Relaxed structures: PbSi2Ge3

The amount of Al in PbSi2Ge3 was varied, by putting it in place of one Si atom (site 2 of 4) in cells of 24 and 12 atoms. In each cell the atoms and the lattice relaxed.

Al substituting for Si (site 2 of 4) in PbSi2Ge3 (Cm), 12.5% Al, relaxed in PBEsol (GPAW):
24
Lattice="-0.0024 8.1302 -0.0001 2.3689 4.0645 -6.7347 -10.7189 -2.0293 -0.0189" pbc="T T T"
Si -1.193 10.16 -6.728
Ge -2.24 4.062 -5.838
Ge 0.891 6.104 -5.767
Ge -2.243 8.134 -5.824
Ge 1.01 10.159 -5.814
Ge -5.995 2.02 -5.69
Ge -5.964 6.107 -5.682
Si -2.386 4.046 -3.367
Al -9.53 4.067 -3.365
Si -2.356 8.15 -3.36
Si 1.127 10.164 -3.418
Si -5.915 2.025 -3.315
Si -5.883 6.112 -3.302
Ge -7.105 4.074 -2.752
Ge -0.03 4.039 -2.704
Ge -7.199 8.13 -2.735
Ge -0.013 8.157 -2.702
Ge -3.577 2.017 -2.535
Ge -3.521 6.113 -2.501
Pb -7.097 -0.009 -0.054
Pb -7.078 4.073 -0.079
Pb -0.047 0.065 -0.037
Si -3.608 2.036 -0.04
Pb -0.024 4.005 -0.031

Al substituting for Si (site 2 of 4) in PbSi2Ge3 (Cm), 25% Al, relaxed in PBEsol (GPAW):
12
Lattice="0 4.0442 0 -2.3859 0 6.7346 10.8426 -2.0221 0.0374" pbc="T T T"
Ge 6.185 2.022 0.94
Ge 9.373 0 1.001
Ge 2.376 0 1.068
Al -1.188 2.022 3.408
Si 6.049 2.022 3.408
Si 2.521 0 3.45
Ge 1.265 2.022 4.003
Ge 8.375 2.022 4.056
Ge 4.861 0 4.23
Si 4.833 0 6.732
Pb 1.32 2.022 6.681
Pb 8.403 2.022 6.724
